Relaxed structures: AlB5N3As3

In AlB5N3As3, every As atom was replaced by P or Sb. Each began in the structure of AlB5N3As3, and the atoms and the lattice relaxed within its symmetry.

AlB5N3As3 (Amm2), unstable to distortion according to a learned potential, relaxed in rev-vdW-DF2 (VASP) (doubtful: two programs disagree under rev-vdW-DF2):
{"group": "Amm2", "cell": {"a": 6.625, "b": 2.857, "c": 16.843}, "sites": [["Al", "2b", 0.5, 0, 0.1905], ["As", "2a", 0, 0, 0.2156], ["As", "2a", 0, 0, 0.9017], ["As", "2b", 0.5, 0, 0.8026], ["B", "2a", 0, 0, 0.0195], ["B", "2a", 0, 0, 0.3314], ["B", "2a", 0, 0, 0.6437], ["B", "2b", 0.5, 0, 0.544], ["B", "2b", 0.5, 0, 0.9211], ["N", "2a", 0, 0, 0.5573], ["N", "2b", 0.5, 0, 0.0819], ["N", "2b", 0.5, 0, 0.4573]]}

AlB5N3P3 (Amm2), unstable to distortion according to a learned potential, relaxed in r2SCAN+rVV10 (VASP):
{"group": "Amm2", "cell": {"a": 6.647, "b": 2.794, "c": 16.083}, "sites": [["Al", "2b", 0.5, 0, 0.1971], ["B", "2a", 0, 0, 0.0155], ["B", "2a", 0, 0, 0.3316], ["B", "2a", 0, 0, 0.6476], ["B", "2b", 0.5, 0, 0.5454], ["B", "2b", 0.5, 0, 0.9165], ["N", "2a", 0, 0, 0.5565], ["N", "2b", 0.5, 0, 0.0856], ["N", "2b", 0.5, 0, 0.4555], ["P", "2a", 0, 0, 0.2161], ["P", "2a", 0, 0, 0.8982], ["P", "2b", 0.5, 0, 0.801]]}

AlB5N3P3 (Amm2), unstable to distortion according to a learned potential, relaxed in rev-vdW-DF2 (VASP):
{"group": "Amm2", "cell": {"a": 6.476, "b": 2.798, "c": 16.185}, "sites": [["Al", "2b", 0.5, 0, 0.1963], ["B", "2a", 0, 0, 0.0159], ["B", "2a", 0, 0, 0.3318], ["B", "2a", 0, 0, 0.6476], ["B", "2b", 0.5, 0, 0.545], ["B", "2b", 0.5, 0, 0.9167], ["N", "2a", 0, 0, 0.5567], ["N", "2b", 0.5, 0, 0.0847], ["N", "2b", 0.5, 0, 0.4553], ["P", "2a", 0, 0, 0.2164], ["P", "2a", 0, 0, 0.8987], ["P", "2b", 0.5, 0, 0.8015]]}

AlB5N3Sb3 (Amm2), unstable to distortion according to a learned potential, relaxed in rev-vdW-DF2 (VASP) (doubtful: two programs disagree under rev-vdW-DF2):
{"group": "Amm2", "cell": {"a": 6.076, "b": 2.687, "c": 22.009}, "sites": [["Al", "2b", 0.5, 0, 0.1599], ["B", "2a", 0, 0, 0.0213], ["B", "2a", 0, 0, 0.323], ["B", "2a", 0, 0, 0.6153], ["B", "2b", 0.5, 0, 0.5423], ["B", "2b", 0.5, 0, 0.9446], ["N", "2a", 0, 0, 0.5513], ["N", "2b", 0.5, 0, 0.0728], ["N", "2b", 0.5, 0, 0.4746], ["Sb", "2a", 0, 0, 0.2048], ["Sb", "2a", 0, 0, 0.9198], ["Sb", "2b", 0.5, 0, 0.837]]}

AlB5N3Sb3 (Amm2), held on the lattice of AlB5N3As3, relaxed in r2SCAN+rVV10 (VASP):
{"group": "Amm2", "cell": {"a": 6.812, "b": 2.85, "c": 16.696}, "sites": [["Al", "2b", 0.5, 0, 0.1841], ["B", "2a", 0, 0, 0.0247], ["B", "2a", 0, 0, 0.3289], ["B", "2a", 0, 0, 0.635], ["B", "2b", 0.5, 0, 0.5457], ["B", "2b", 0.5, 0, 0.9285], ["N", "2a", 0, 0, 0.5537], ["N", "2b", 0.5, 0, 0.0798], ["N", "2b", 0.5, 0, 0.4607], ["Sb", "2a", 0, 0, 0.2151], ["Sb", "2a", 0, 0, 0.9065], ["Sb", "2b", 0.5, 0, 0.804]]}

AlB5N3Sb3 (Amm2), held on the lattice of AlB5N3As3, relaxed in rev-vdW-DF2 (VASP):
{"group": "Amm2", "cell": {"a": 6.624, "b": 2.857, "c": 16.842}, "sites": [["Al", "2b", 0.5, 0, 0.1827], ["B", "2a", 0, 0, 0.0257], ["B", "2a", 0, 0, 0.3295], ["B", "2a", 0, 0, 0.6354], ["B", "2b", 0.5, 0, 0.5447], ["B", "2b", 0.5, 0, 0.9283], ["N", "2a", 0, 0, 0.5545], ["N", "2b", 0.5, 0, 0.0784], ["N", "2b", 0.5, 0, 0.4601], ["Sb", "2a", 0, 0, 0.2157], ["Sb", "2a", 0, 0, 0.9077], ["Sb", "2b", 0.5, 0, 0.804]]}
